Relaxed structures: GaAlN2

In GaAlN2, one N atom in 12 (site 2 of 6) was replaced by C or P. All runs used one cell of 24 atoms, in which the atoms and the lattice relaxed.

C substituting for N (site 2 of 6) in GaAlN2 (Cm), 1 in 12, spin-polarized, relaxed in PBEsol (VASP):
24
Lattice="0.0025 3.1355 5.1202 0.0005 3.1354 -5.1201 -8.2479 -1.5717 -0.0016" pbc="T T T"
N -6.41 1.564 -4.528
Ga -6.401 1.56 -2.563
Ga -0.885 1.571 -2.558
Al -3.724 3.13 -2.571
N -7.312 -0.016 -1.896
N -4.568 1.559 -1.91
N -7.302 3.147 -1.899
C -1.885 3.137 -1.941
Al -7.311 -0.003 0.004
Ga -1.853 0 0.032
Al -4.589 1.573 0.004
Al -7.311 3.134 0.001
Ga -1.861 3.135 0.017
Al -4.59 4.693 0.008
N -3.728 -0.002 0.627
N -6.406 1.566 0.583
N -0.858 1.571 0.618
N -0.858 4.7 0.617
N -3.722 3.132 0.679
Ga -6.381 1.569 2.547
Ga -0.879 1.561 2.564
Al -3.679 3.133 2.585
N -4.557 1.57 3.214
N -1.873 3.136 3.188

P substituting for N (site 2 of 6) in GaAlN2 (Cm), 1 in 12, relaxed in PBEsol (VASP):
24
Lattice="0.0142 3.1982 5.1895 -0.0167 3.1968 -5.1887 -8.3451 -1.5956 -0.0251" pbc="T T T"
N -6.504 1.596 -4.612
Al -4.016 3.194 -2.741
Ga -0.808 1.469 -2.615
Ga -6.521 1.578 -2.63
N -4.678 1.591 -1.968
P -1.951 3.198 -1.96
N -7.363 -0.03 -1.93
N -7.334 3.234 -1.946
Al -7.378 0.003 -0.02
Ga -1.846 0.001 0.045
Al -4.654 1.631 -0.041
Al -7.385 3.201 -0.032
Al -4.657 4.767 -0.028
Ga -1.885 3.195 0.238
N -3.811 0.003 0.543
N -6.481 1.607 0.565
N -0.829 1.603 0.638
N -0.833 4.792 0.633
N -3.804 3.198 0.731
Ga -6.434 1.63 2.553
Ga -0.779 1.729 2.578
Al -3.723 3.202 2.647
N -4.624 1.607 3.232
N -1.876 3.197 3.233
